Hexagonal Tb2Ni12Si7 from first principles

The starting structure is that of Tb2Fe12P7 (P-6), with Fe replaced by Ni, and P replaced by Si.

Method
VASP relaxed the atoms and the lattice in PBE, with PBE PAW potentials (Si, Ni_pv, Tb_3), a 520 eV cutoff, Gaussian smearing of 0.1 eV and 3×3×7 k-points along the computed cell's own vectors. The spins are collinear and spin–orbit coupling is left out, so no moment has an orbital part. An atom's moment is the part within a sphere round it, so the atoms' moments needn't add up to the cell's.

Computing times, on virtual CPUs of a shared Intel Xeon server
Method | k-points | Work | Runs | Total CPU time
PBE (VASP) | 3×3×7 | 1 cell of 21 atoms, relaxed | 4 | 3.3 h
A total includes any relaxation, mostly from another method's geometry, and further runs for band edges, spin states, other properties or references, whose cells and meshes can differ.

The 4f electrons of Tb are frozen in the core, as in Tb³⁺, so no computed moment includes theirs. By Hund's rules the free ion has 9 μB, from spin and orbit together, and a crystal's field can lower that. The PBE formation energy is against the pure elements, each relaxed by the same method, and has no fitted corrections. In a test on known compounds, such values lay typically 0.05 eV per atom from measured enthalpies, and over 0.18 in one case of ten. It doesn't show whether the crystal is stable against other compounds.

Structure
The crystal is hexagonal (P-6). Its 21-atom cell in JSON:
{"lattice_angstrom": [[9.1971, 0.0, 0.0], [-4.5985, 7.9649, 0.0], [0.0, 0.0, 3.6853]], "species": ["Si", "Si", "Si", "Si", "Si", "Si", "Si", "Ni", "Ni", "Ni", "Ni", "Ni", "Ni", "Ni", "Ni", "Ni", "Ni", "Ni", "Ni", "Tb", "Tb"], "fractional": [[0.2168, 0.9443, 0.0], [0.0557, 0.2725, 0.0], [0.7275, 0.7832, 0.0], [0.6326, 0.0687, 0.5], [0.9313, 0.564, 0.5], [0.436, 0.3674, 0.5], [0.3333, 0.6667, 0.0], [0.9446, 0.7224, 0.0], [0.2776, 0.2222, 0.0], [0.7778, 0.0554, 0.0], [0.4636, 0.9449, 0.0], [0.0551, 0.5188, 0.0], [0.4812, 0.5364, 0.0], [0.3855, 0.0919, 0.5], [0.9081, 0.2935, 0.5], [0.7065, 0.6145, 0.5], [0.2197, 0.7605, 0.5], [0.2395, 0.4591, 0.5], [0.5409, 0.7803, 0.5], [0.6667, 0.3333, 0.0], [0.0, 0.0, 0.5]]}

Spin moments in μB, without the 4f electrons of Tb, in the same order of atoms:
PBE: 0.00 0.00 0.00 0.00 0.00 0.00 0.00 0.00 0.00 0.00 0.00 0.00 0.00 0.00 0.00 0.00 0.00 0.00 0.00 0.00 0.00

Results
Net spin moment of the 21-atom cell, without the 4f electrons of Tb: PBE gives 0.00 μB
Formation energy: PBE gives −0.681 eV/atom
Volume: PBE gives 12.86 Å³ per atom

In PBE the state given has no atom with a moment of 0.1 μB or more, and no gap or one of under 0.1 eV. Its spins started with sizes of 1.5 μB on Ni. The crystal was first relaxed from a start with parallel spins, and two other patterns of signs were then tried at that geometry. Both ended with much the same moments as the first. An order that wasn't tried may lie lower. The relaxation kept the symmetry of the atoms and their starting spins. Any distortions of under 0.02 Å were then averaged out.